Relaxed structures: CoIrPt2Cu2

In CoIrPt2Cu2, every Pt atom was replaced by Al or Ni. Each began in the structure of CoIrPt2Cu2, and the atoms and the lattice relaxed within its symmetry.

CoIrPt2Cu2 (C2/m), spin-polarized, relaxed in PBEsol (VASP):
{"group": "C2/m", "cell": {"a": 11.588, "b": 2.668, "c": 5.204, "beta": 100.98}, "sites": [["Co", "2c", 0, 0, 0.5], ["Cu", "4i", 0.1643, 0.5, 0.829], ["Ir", "2a", 0, 0, 0], ["Pt", "4i", 0.1635, 0.5, 0.3308]]}

CoIrNi2Cu2 (C2/m), held on the lattice of CoIrPt2Cu2, spin-polarized, relaxed in PBEsol (VASP):
{"group": "C2/m", "cell": {"a": 11.588, "b": 2.668, "c": 5.204, "beta": 100.98}, "sites": [["Co", "2c", 0, 0, 0.5], ["Cu", "4i", 0.1687, 0.5, 0.8235], ["Ir", "2a", 0, 0, 0], ["Ni", "4i", 0.1592, 0.5, 0.3291]]}
